Relaxed structures: AlInN2

In AlInN2, a fraction x of the Al atoms was replaced by B. Every composition used one cell of 8 atoms with 2 of these sites, and the atoms and the lattice relaxed.

AlInN2 (Cm), relaxed in PBE (Quantum ESPRESSO):
{"group": "Cm", "cell": {"a": 12.226, "b": 3.332, "c": 5.822, "beta": 117.72}, "sites": [["Al", "2a", 0.2551, 0.5, 0.0911], ["Al", "2a", 0.495, 0, 0.1585], ["In", "2a", 0.0066, 0, 0.6755], ["In", "2a", 0.2448, 0, 0.573], ["N", "2a", 0.1747, 0.5, 0.3105], ["N", "2a", 0.206, 0, 0.9007], ["N", "2a", 0.4373, 0.5, 0.252], ["N", "2a", 0.4406, 0, 0.7986]]}

AlInN2 (Cm), relaxed in optB88-vdW (VASP):
{"group": "Cm", "cell": {"a": 12.209, "b": 3.323, "c": 5.818, "beta": 117.6}, "sites": [["Al", "2a", 0.2551, 0.5, 0.0913], ["Al", "2a", 0.495, 0, 0.1585], ["In", "2a", 0.0068, 0, 0.6748], ["In", "2a", 0.245, 0, 0.5734], ["N", "2a", 0.1741, 0.5, 0.309], ["N", "2a", 0.2064, 0, 0.9024], ["N", "2a", 0.4369, 0.5, 0.2508], ["N", "2a", 0.4407, 0, 0.7999]]}

AlIn2BN4 (Cm), unstable to distortion according to a learned potential, relaxed in optB88-vdW (VASP):
{"group": "Cm", "cell": {"a": 11.455, "b": 3.203, "c": 5.661, "beta": 115.39}, "sites": [["Al", "2a", 0.4802, 0, 0.1421], ["B", "2a", 0.26, 0.5, 0.1169], ["In", "2a", 0.019, 0, 0.6813], ["In", "2a", 0.2449, 0, 0.5625], ["N", "2a", 0.1759, 0.5, 0.2784], ["N", "2a", 0.222, 0, 0.9401], ["N", "2a", 0.417, 0.5, 0.2447], ["N", "2a", 0.441, 0, 0.794]]}

InBN2 (Cm), unstable to distortion according to a learned potential, relaxed in PBE (Quantum ESPRESSO):
{"group": "Cm", "cell": {"a": 11.178, "b": 2.995, "c": 5.513, "beta": 116.29}, "sites": [["B", "2a", 0.0035, 0.5, 0.8624], ["B", "2a", 0.2447, 0, 0.9044], ["In", "2a", 0.2587, 0.5, 0.4262], ["In", "2a", 0.49, 0.5, 0.3299], ["N", "2a", 0.0567, 0.5, 0.1617], ["N", "2a", 0.0673, 0, 0.7687], ["N", "2a", 0.2833, 0.5, 0.0581], ["N", "2a", 0.3358, 0, 0.7287]]}

InBN2 (Cm), unstable to distortion according to a learned potential, relaxed in optB88-vdW (VASP):
{"group": "Cm", "cell": {"a": 11.182, "b": 2.992, "c": 5.52, "beta": 116.17}, "sites": [["B", "2a", 0.2548, 0.5, 0.0958], ["B", "2a", 0.4965, 0, 0.1371], ["In", "2a", 0.01, 0, 0.6687], ["In", "2a", 0.2417, 0, 0.5746], ["N", "2a", 0.1642, 0.5, 0.2712], ["N", "2a", 0.2165, 0, 0.9424], ["N", "2a", 0.4327, 0.5, 0.231], ["N", "2a", 0.4436, 0, 0.8392]]}
